Crystal record: HfPt4 (I4/m)

This crystal was built from VPt4 (I4/m) by replacing V by Hf.

Method
Structure relaxed by r2SCAN in our DFT code. Relaxed separately: the hybrid HSE06 (our DFT code), PBEsol (our DFT code) and the machine-learned potential SevenNet-l3i5.

Computing times, on virtual CPUs of a shared AMD EPYC server
Method | k-points | One run
r2SCAN (our DFT code) | 10×10×10 | 82 s on 1 CPU
PBEsol (our DFT code) | 10×10×10 | 50 s on 1 CPU
MS0 (VASP) | 10×10×10 | not given
LAK (VASP) | 10×10×10 | not given
HSEsol (our DFT code) | 8×8×8 | 54 s on 6 CPUs
HSE06 (our DFT code) | 8×8×8 | 54 s on 6 CPUs
SevenNet-l3i5 | n/a | under 1 s on 1 CPU
One run is the wall time to compute the 5-atom cell from scratch, at fixed geometry with those k-points, plus any analysis of its bands, orbitals and charges, which differs between methods.

HSE06 tends to make a metal's bands too wide and its moments too large, so a GGA is often nearer to measurement. The density of states is a broadened average over interpolated bands, and can be 20% or more from the value at the Fermi level itself.

Structure
data_HfPt4
_symmetry_space_group_name_H-M 'I4/m'
_symmetry_Int_Tables_number 87
_cell_length_a 6.339
_cell_length_b 6.339
_cell_length_c 4.012
_cell_angle_alpha 90
_cell_angle_beta 90
_cell_angle_gamma 90
loop_
_atom_site_label
_atom_site_fract_x
_atom_site_fract_y
_atom_site_fract_z
Hf1 0 0 0
Pt1 0.1979 0.4011 0

Properties
Formation energy (eV/atom): r2SCAN gives −0.788, HSE06 gives −0.867, PBEsol gives −0.740, SevenNet-l3i5 gives −0.899
Volume per atom (Å³): r2SCAN gives 16.12, HSE06 gives 16.06, PBEsol gives 15.84, SevenNet-l3i5 gives 16.32
Bulk modulus (GPa): PBEsol gives 251, SevenNet-l3i5 gives 216
Density of states at E_F (states/eV per atom): r2SCAN gives 0.92, HSE06 gives 0.70, PBEsol gives 0.98
Shear modulus (GPa): PBEsol gives 81, SevenNet-l3i5 gives 67
Debye temperature from elasticity (K): PBEsol gives 268, SevenNet-l3i5 gives 245
Highest phonon at Γ (cm⁻¹): r2SCAN gives 145, PBEsol gives 150, SevenNet-l3i5 gives 153

It has no band gap in r2SCAN, and the states at the Fermi level are mainly Pt d. It has none in HSEsol or HSE06 either.

Stability
At 0 K, r2SCAN finds no imaginary vibration at the zone centre.